Computed properties of Mo3S3Se2Te (P3m1)

This crystal was modelled from Zr3S3Se2Te (P3m1; itself made from ZrSe2 by substitution) by replacing Zr by Mo.

Method
The geometry is from r2SCAN+rVV10 (our DFT code, 500 eV cutoff) under symmetry constraints. Single-point runs followed with the hybrid HSE06 (our DFT code). Values from rVV10 (our DFT code) follow a separate relaxation.

Computing times, on virtual CPUs of a shared AMD EPYC server
Method | k-points | One run
r2SCAN+rVV10 (our DFT code) | 10×10×2 | 53 s on 1 CPU
rVV10 (our DFT code) | 10×10×2 | 66 s on 1 CPU
r2SCAN (VASP) | 10×10×2 | not given
HSE06 (our DFT code) | 10×10×2 | 89 s on 6 CPUs
One run is the wall time to compute the 9-atom cell from scratch, at fixed geometry with those k-points, plus any analysis of its bands, orbitals and charges, which differs between methods.

A machine-learned potential finds that this structure, once disturbed, distorts and gains at least 90 meV per atom. The formation energy's elemental references include the S8 molecule. HSE06 tends to make a metal's bands too wide and its moments too large, so a GGA is often nearer to measurement. The density of states is a broadened average over interpolated bands, and can be 20% or more from the value at the Fermi level itself.

Properties
Property | Method and value
Formation energy (eV/atom) | r2SCAN+rVV10 gives −0.562, rVV10 gives −0.469
Volume per atom (Å³) | r2SCAN+rVV10 gives 20.03, rVV10 gives 20.63
Bulk modulus (GPa) | rVV10 gives 47
Density of states at E_F (states/eV per atom) | r2SCAN+rVV10 gives 0.39, HSE06 gives 0.30, rVV10 gives 0.47
Shear modulus (GPa) | rVV10 gives 24
Highest phonon at Γ (cm⁻¹) | r2SCAN+rVV10 gives 390, rVV10 gives 363

It has no band gap in r2SCAN+rVV10, and the states at the Fermi level are mainly Mo d and S p. It has none in HSE06 either.

Stability
At 0 K, r2SCAN+rVV10 finds no imaginary vibration at the zone centre.

Structure
The crystal is trigonal (P3m1). Its primitive cell in fractional coordinates:
a, b, c = 3.298, 3.298, 19.139 Å; α, β, γ = 90°, 90°, 120°
S 0 0 0.2318
S 0.6667 0.3333 0.0849
S 0 0 0.9273
Se 0.6667 0.3333 0.3987
Se 0.6667 0.3333 0.7723
Mo 0.3333 0.6667 0.0061
Mo 0.3333 0.6667 0.3094
Mo 0.3333 0.6667 0.6864
Te 0 0 0.5831